Relaxed structures: NbMoS4

In a sheet of NbMoS4, a fraction x of the Nb atoms was replaced by Ta. Every composition used one cell of 12 atoms with 2 of these sites, and the atoms and the in-plane lattice relaxed.

A sheet of NbMoS4, relaxed in PBE (GPAW):
12
Lattice="0 -6.5572 0 5.6818 3.2786 0 0 0 16.1399" pbc="T T F"
S 0.982 -4.918 6.537
S 3.768 -3.279 6.511
S 0.982 -1.639 6.537
S 3.768 0 6.511
Mo 1.915 -3.279 8.071
Nb 4.719 -1.639 8.071
Mo 1.915 0 8.071
Nb 4.719 1.639 8.071
S 0.982 -4.918 9.606
S 3.768 -3.279 9.632
S 0.982 -1.639 9.606
S 3.768 0 9.632

A sheet of TaNbMo2S8, relaxed in PBE (GPAW):
12
Lattice="0 -6.5575 0 5.6817 3.2787 0 0 0 16.1402" pbc="T T F"
S 0.982 -4.918 6.53
S 3.77 -3.281 6.508
S 0.979 -1.639 6.536
S 3.77 0.002 6.508
Mo 1.912 -3.284 8.07
Nb 4.725 -1.639 8.07
Mo 1.912 0.005 8.07
Ta 4.718 1.639 8.07
S 0.982 -4.918 9.61
S 3.77 -3.281 9.632
S 0.979 -1.639 9.604
S 3.77 0.002 9.632

A sheet of TaMoS4, relaxed in PBE (GPAW):
12
Lattice="0 -6.5579 0 5.6821 3.2789 0 0 0 16.1402" pbc="T T F"
S 0.979 -4.918 6.531
S 3.773 -3.279 6.508
S 0.979 -1.639 6.531
S 3.773 0 6.508
Mo 1.908 -3.279 8.07
Ta 4.725 -1.639 8.07
Mo 1.908 0 8.07
Ta 4.725 1.639 8.07
S 0.979 -4.918 9.609
S 3.773 -3.279 9.632
S 0.979 -1.639 9.609
S 3.773 0 9.632
